K3NaTeSeO6 (P3)

This crystal was derived from K2TeO3 (P-3) by replacing 25% of the K by Na in an ordered pattern, then replacing 50% of the Te by Se in an ordered pattern.

PBEsol: plane-wave DFT (VASP), gave the structure
HSE06@PBE: hybrid DFT (GPAW), at the PBEsol geometry
SevenNet-l3i5: machine-learned potential, relaxed for itself

Computing times, on virtual CPUs of a shared Intel Xeon server
Method | k-points | One run
PBEsol (VASP) | 5×5×4 | not given
r2SCAN+D3(BJ) (VASP) | 5×5×4 | not given
HSE06@PBE (GPAW) | 3×3×2 | 2.6 min on 4 CPUs
SevenNet-l3i5 | n/a | under 1 s on 1 CPU
One run is the wall time to compute the 12-atom cell from scratch, at fixed geometry with those k-points, plus any analysis of its bands, orbitals and charges, which differs between methods.

Spin-orbit coupling is left out of the properties listed below, though the crystal holds Te.

data_K3NaTeSeO6
_symmetry_space_group_name_H-M 'P3'
_symmetry_Int_Tables_number 143
_cell_length_a 6.051
_cell_length_b 6.051
_cell_length_c 6.693
_cell_angle_alpha 90
_cell_angle_beta 90
_cell_angle_gamma 120
loop_
_atom_site_label
_atom_site_fract_x
_atom_site_fract_y
_atom_site_fract_z
O1 0.3824 0.1169 0.7591
O2 0.2529 0.3622 0.2456
Na1 0 0 0.0166
K1 0.3333 0.6667 0.6119
K2 0 0 0.5088
K3 0.6667 0.3333 0.3673
Se1 0.6667 0.3333 0.8686
Te1 0.3333 0.6667 0.1128

K has 6 O at 2.63 to 3.05 Å; Na has 6 O at 2.48 to 2.68 Å; Te has 3 O at 1.88 Å.

Band gap (eV): PBEsol gives 3.84, HSE06@PBE gives 5.21
Formation energy (eV/atom): PBEsol gives −1.532, SevenNet-l3i5 gives −1.491
Volume per atom (Å³): PBEsol gives 17.69, SevenNet-l3i5 gives 18.82
Mean static permittivity: PBEsol gives 9.4
Bulk modulus (GPa): PBEsol gives 28
Harmonic-mean electron mass (m_e): PBEsol gives 1.328

In PBEsol the gap is indirect; the valence edge is mainly O p.

At 0 K, PBEsol finds no imaginary vibration at the zone centre, though SevenNet-l3i5 finds it unstable against strain.